Orthorhombic Ir3CoPt2Al6 from first principles

This crystal was derived from Ir3CoNi2Al6 (Amm2; itself made from NiAl by substitution) by replacing Ni by Pt.

Method
PBEsol: plane-wave DFT, gave the structure
MACE-MPA-0: machine-learned potential, relaxed for itself
r2SCAN: meta-GGA DFT, relaxed for itself

Computing times, on virtual CPUs of a shared Intel Xeon (Granite Rapids) server
Method | k-points | One run
PBEsol | 6×9×9 | 2.6 min on 8 CPUs
r2SCAN | 6×9×9 | 1.9 min on 12 CPUs
MACE-MPA-0 | n/a | under 1 s on 1 CPU
One run is the wall time to compute the 12-atom cell from scratch, at fixed geometry with those k-points, plus any analysis of its bands, orbitals and charges, which differs between methods.

A machine-learned potential finds that this structure, once disturbed, distorts and gains at least 10 meV per atom. The density of states is a broadened average over interpolated bands, and can be 20% or more from the value at the Fermi level itself. Bulk Ir3CoPt2Al6 was computed with parallel spins. At its relaxed geometry under PBEsol, the lower of two antiparallel starts ends about 20 meV per magnetic atom higher, and no other order was tried.

Structure
The crystal is orthorhombic (Amm2). Its primitive cell in POSCAR format:
Ir3CoPt2Al6
1.0
5.8404 0 0
0 2.1421 6.4326
0 -2.1421 6.4326
Al Co Pt Ir
6 1 2 3
Direct
0.7434 0.4974 0.4974
0.7429 0.1705 0.1705
0.7396 0.8318 0.8318
0.2566 0.4974 0.4974
0.2571 0.1705 0.1705
0.2604 0.8318 0.8318
0.5 0.3346 0.3346
0 0.0038 0.0038
0 0.3324 0.3324
0 0.6651 0.6651
0.5 0.9987 0.9987
0.5 0.6659 0.6659

Properties
Property | PBEsol | MACE-MPA-0 | r2SCAN
Formation energy (eV/atom) | −0.857 | −0.864 | n/a
Spin moment per atom (μB) | 0.09 | n/a | 0.12
Volume per atom (Å³) | 13.41 | 13.71 | 13.51
Bulk modulus (GPa) | n/a | 217 | n/a
Density of states within 0.4 eV of E_F (states/eV per atom) | 0.37 | n/a | 0.28

It has no band gap in PBEsol.

Stability
At 0 K, MACE-MPA-0 finds no imaginary vibration at the zone centre.